Relaxed structures: GaN

One point defect at a time was put into GaN: N vacancy; Ga vacancy; Cu interstitial. The perfect cell has 36 atoms. Its lattice was held, and the atoms relaxed.

A neutral Cu interstitial in GaN (P63mc), 36-atom cell, relaxed in PBEsol (VASP):
{"group": "R3m", "cell": {"a": 9.544, "c": 15.551}, "sites": [["Cu", "3a", 0, 0, 0.5812], ["Ga", "9b", 0.103, 0.5515, 0.3387], ["Ga", "9b", 0.1101, 0.5551, 0.0012], ["Ga", "9b", 0.1104, 0.2209, 0.9998], ["Ga", "9b", 0.2156, 0.4312, 0.1622], ["Ga", "9b", 0.219, 0.1095, 0.8343], ["Ga", "9b", 0.2218, 0.1109, 0.1689], ["N", "9b", 0.1044, 0.5522, 0.2075], ["N", "9b", 0.1096, 0.2191, 0.2097], ["N", "9b", 0.1111, 0.2222, 0.8754], ["N", "9b", 0.2181, 0.109, 0.0438], ["N", "9b", 0.2215, 0.4431, 0.3766], ["N", "9b", 0.2216, 0.4431, 0.0395]]}
